Relaxed structures: Hf2Pd3Ag

In Hf2Pd3Ag, every Hf atom was replaced by Ti, Zr or Ta. Each began in the structure of Hf2Pd3Ag, and the atoms and the lattice relaxed within its symmetry.

Hf2Pd3Ag (P4mm), relaxed in LDA (VASP):
{"group": "P4mm", "cell": {"a": 3.392, "c": 8.532}, "sites": [["Ag", "1b", 0.5, 0.5, 0.8172], ["Hf", "1a", 0, 0, 0.9986], ["Hf", "1b", 0.5, 0.5, 0.4817], ["Pd", "1a", 0, 0, 0.3242], ["Pd", "1a", 0, 0, 0.6498], ["Pd", "1b", 0.5, 0.5, 0.1455]]}

Hf2Pd3Ag (P4mm), relaxed in BEEF-vdW (VASP):
{"group": "P4mm", "cell": {"a": 3.476, "c": 8.84}, "sites": [["Ag", "1b", 0.5, 0.5, 0.8179], ["Hf", "1a", 0, 0, 0.0007], ["Hf", "1b", 0.5, 0.5, 0.4811], ["Pd", "1a", 0, 0, 0.325], ["Pd", "1a", 0, 0, 0.6474], ["Pd", "1b", 0.5, 0.5, 0.1449]]}

Hf2Pd3Ag (P4mm), relaxed in LAK (VASP):
{"group": "P4mm", "cell": {"a": 3.486, "c": 8.962}, "sites": [["Ag", "1b", 0.5, 0.5, 0.8186], ["Hf", "1a", 0, 0, 0.0024], ["Hf", "1b", 0.5, 0.5, 0.481], ["Pd", "1a", 0, 0, 0.3258], ["Pd", "1a", 0, 0, 0.6459], ["Pd", "1b", 0.5, 0.5, 0.1432]]}

Ti2Pd3Ag (P4mm), relaxed in LDA (VASP):
{"group": "P4mm", "cell": {"a": 3.252, "c": 8.438}, "sites": [["Ag", "1b", 0.5, 0.5, 0.8207], ["Pd", "1a", 0, 0, 0.3256], ["Pd", "1a", 0, 0, 0.6438], ["Pd", "1b", 0.5, 0.5, 0.1435], ["Ti", "1a", 0, 0, 0.002], ["Ti", "1b", 0.5, 0.5, 0.4813]]}

Ti2Pd3Ag (P4mm), relaxed in BEEF-vdW (VASP):
{"group": "P4mm", "cell": {"a": 3.334, "c": 8.776}, "sites": [["Ag", "1b", 0.5, 0.5, 0.8214], ["Pd", "1a", 0, 0, 0.3265], ["Pd", "1a", 0, 0, 0.6409], ["Pd", "1b", 0.5, 0.5, 0.1429], ["Ti", "1a", 0, 0, 0.0048], ["Ti", "1b", 0.5, 0.5, 0.4805]]}

Ti2Pd3Ag (P4mm), relaxed in LAK (VASP):
{"group": "P4mm", "cell": {"a": 3.342, "c": 8.921}, "sites": [["Ag", "1b", 0.5, 0.5, 0.8218], ["Pd", "1a", 0, 0, 0.3278], ["Pd", "1a", 0, 0, 0.6394], ["Pd", "1b", 0.5, 0.5, 0.1411], ["Ti", "1a", 0, 0, 0.0065], ["Ti", "1b", 0.5, 0.5, 0.4803]]}

Zr2Pd3Ag (P4mm), relaxed in PBEsol (our DFT code):
{"group": "P4mm", "cell": {"a": 3.451, "c": 8.63}, "sites": [["Ag", "1b", 0.5, 0.5, 0.8162], ["Pd", "1a", 0, 0, 0.3236], ["Pd", "1a", 0, 0, 0.6502], ["Pd", "1b", 0.5, 0.5, 0.1467], ["Zr", "1a", 0, 0, 0.9986], ["Zr", "1b", 0.5, 0.5, 0.4816]]}

Zr2Pd3Ag (P4mm), relaxed in LDA (VASP):
{"group": "P4mm", "cell": {"a": 3.428, "c": 8.549}, "sites": [["Ag", "1b", 0.5, 0.5, 0.8159], ["Pd", "1a", 0, 0, 0.3235], ["Pd", "1a", 0, 0, 0.651], ["Pd", "1b", 0.5, 0.5, 0.1468], ["Zr", "1a", 0, 0, 0.998], ["Zr", "1b", 0.5, 0.5, 0.4817]]}

Zr2Pd3Ag (P4mm), relaxed in BEEF-vdW (VASP):
{"group": "P4mm", "cell": {"a": 3.513, "c": 8.852}, "sites": [["Ag", "1b", 0.5, 0.5, 0.8167], ["Pd", "1a", 0, 0, 0.3245], ["Pd", "1a", 0, 0, 0.6484], ["Pd", "1b", 0.5, 0.5, 0.1461], ["Zr", "1a", 0, 0, 0], ["Zr", "1b", 0.5, 0.5, 0.4812]]}

Zr2Pd3Ag (P4mm), relaxed in LAK (VASP):
{"group": "P4mm", "cell": {"a": 3.538, "c": 8.976}, "sites": [["Ag", "1b", 0.5, 0.5, 0.8167], ["Pd", "1a", 0, 0, 0.3253], ["Pd", "1a", 0, 0, 0.6476], ["Pd", "1b", 0.5, 0.5, 0.1446], ["Zr", "1a", 0, 0, 0.0014], ["Zr", "1b", 0.5, 0.5, 0.4811]]}

Ta2Pd3Ag (P4mm), relaxed in PBEsol (our DFT code):
{"group": "P4mm", "cell": {"a": 3.35, "c": 8.449}, "sites": [["Ag", "1b", 0.5, 0.5, 0.8156], ["Pd", "1a", 0, 0, 0.323], ["Pd", "1a", 0, 0, 0.6495], ["Pd", "1b", 0.5, 0.5, 0.1514], ["Ta", "1a", 0, 0, 0.9957], ["Ta", "1b", 0.5, 0.5, 0.4817]]}

Ta2Pd3Ag (P4mm), relaxed in LDA (VASP):
{"group": "P4mm", "cell": {"a": 3.33, "c": 8.381}, "sites": [["Ag", "1b", 0.5, 0.5, 0.8152], ["Pd", "1a", 0, 0, 0.3229], ["Pd", "1a", 0, 0, 0.6503], ["Pd", "1b", 0.5, 0.5, 0.1516], ["Ta", "1a", 0, 0, 0.9951], ["Ta", "1b", 0.5, 0.5, 0.4818]]}

Ta2Pd3Ag (P4mm), relaxed in BEEF-vdW (VASP):
{"group": "P4mm", "cell": {"a": 3.398, "c": 8.659}, "sites": [["Ag", "1b", 0.5, 0.5, 0.816], ["Pd", "1a", 0, 0, 0.3237], ["Pd", "1a", 0, 0, 0.6476], ["Pd", "1b", 0.5, 0.5, 0.1516], ["Ta", "1a", 0, 0, 0.9969], ["Ta", "1b", 0.5, 0.5, 0.4811]]}

Ta2Pd3Ag (P4mm), relaxed in LAK (VASP):
{"group": "P4mm", "cell": {"a": 3.417, "c": 8.735}, "sites": [["Ag", "1b", 0.5, 0.5, 0.8163], ["Pd", "1a", 0, 0, 0.3247], ["Pd", "1a", 0, 0, 0.6465], ["Pd", "1b", 0.5, 0.5, 0.1504], ["Ta", "1a", 0, 0, 0.9983], ["Ta", "1b", 0.5, 0.5, 0.4807]]}

Ti2Pd3Ag (P4mm), held on the lattice of Hf2Pd3Ag, relaxed in r2SCAN (our DFT code):
{"group": "P4mm", "cell": {"a": 3.443, "c": 8.706}, "sites": [["Ag", "1b", 0.5, 0.5, 0.82], ["Pd", "1a", 0, 0, 0.3247], ["Pd", "1a", 0, 0, 0.641], ["Pd", "1b", 0.5, 0.5, 0.1429], ["Ti", "1a", 0, 0, 0.0087], ["Ti", "1b", 0.5, 0.5, 0.4796]]}

Ti2Pd3Ag (P4mm), held on the lattice of Hf2Pd3Ag, relaxed in PBEsol (our DFT code):
{"group": "P4mm", "cell": {"a": 3.422, "c": 8.628}, "sites": [["Ag", "1b", 0.5, 0.5, 0.8203], ["Pd", "1a", 0, 0, 0.3245], ["Pd", "1a", 0, 0, 0.6417], ["Pd", "1b", 0.5, 0.5, 0.1435], ["Ti", "1a", 0, 0, 0.0069], ["Ti", "1b", 0.5, 0.5, 0.48]]}

Ti2Pd3Ag (P4mm), held on the lattice of Hf2Pd3Ag, relaxed in LDA (VASP):
{"group": "P4mm", "cell": {"a": 3.392, "c": 8.532}, "sites": [["Ag", "1b", 0.5, 0.5, 0.82], ["Pd", "1a", 0, 0, 0.3246], ["Pd", "1a", 0, 0, 0.6427], ["Pd", "1b", 0.5, 0.5, 0.1434], ["Ti", "1a", 0, 0, 0.0058], ["Ti", "1b", 0.5, 0.5, 0.4804]]}

Ti2Pd3Ag (P4mm), held on the lattice of Hf2Pd3Ag, relaxed in BEEF-vdW (VASP):
{"group": "P4mm", "cell": {"a": 3.476, "c": 8.84}, "sites": [["Ag", "1b", 0.5, 0.5, 0.8208], ["Pd", "1a", 0, 0, 0.3252], ["Pd", "1a", 0, 0, 0.6395], ["Pd", "1b", 0.5, 0.5, 0.1432], ["Ti", "1a", 0, 0, 0.0091], ["Ti", "1b", 0.5, 0.5, 0.4791]]}

Ti2Pd3Ag (P4mm), held on the lattice of Hf2Pd3Ag, relaxed in LAK (VASP):
{"group": "P4mm", "cell": {"a": 3.486, "c": 8.964}, "sites": [["Ag", "1b", 0.5, 0.5, 0.8211], ["Pd", "1a", 0, 0, 0.326], ["Pd", "1a", 0, 0, 0.6376], ["Pd", "1b", 0.5, 0.5, 0.1414], ["Ti", "1a", 0, 0, 0.0117], ["Ti", "1b", 0.5, 0.5, 0.4791]]}
